VCrRu2N4 (P3m1)

This crystal was modelled from WMoRu2N4 (P3m1; itself made from MoN by substitution) by replacing Mo by Cr, then replacing W by V.

Method
The geometry is from PBEsol (VASP, 520 eV cutoff) under symmetry constraints. Values from the machine-learned potential SevenNet-l3i5 follow a separate relaxation.

Computing times, on virtual CPUs of a shared Intel Xeon server
Method | k-points | One run
PBEsol (VASP) | 14×14×3 | 1.8 min on 1 CPU
SevenNet-l3i5 | n/a | under 1 s on 1 CPU
One run is the wall time to compute the 8-atom cell from scratch, at fixed geometry with those k-points, plus any analysis of its bands, orbitals and charges, which differs between methods.

A machine-learned potential finds that this structure, once disturbed, distorts and gains at least 142 meV per atom. The properties listed below are for a state with no moment on Cr. The density of states is a broadened average over interpolated bands, and can be 20% or more from the value at the Fermi level itself.

Properties
Property | Method and value
Formation energy (eV/atom) | PBEsol gives −0.240, SevenNet-l3i5 gives −0.094
Volume per atom (Å³) | PBEsol gives 8.87, SevenNet-l3i5 gives 10.25
Density of states at E_F (states/eV per atom) | PBEsol gives 0.80

It has no band gap in PBEsol, and the states at the Fermi level are mainly Ru d and Cr d.

Stability
At 0 K, SevenNet-l3i5 finds it unstable, with imaginary vibration at the zone centre (down to 70i cm⁻¹).

Structure
The crystal is trigonal (P3m1). Its primitive cell in fractional coordinates:
a, b, c = 2.75, 2.75, 10.834 Å; α, β, γ = 90°, 90°, 120°
N 0.3333 0.6667 0.3729
N 0.6667 0.3333 0.5969
N 0.6667 0.3333 0.8837
N 0.3333 0.6667 0.1457
Cr 0 0 0.4969
Ru 0 0 0.7422
Ru 0 0 0.0047
V 0 0 0.2569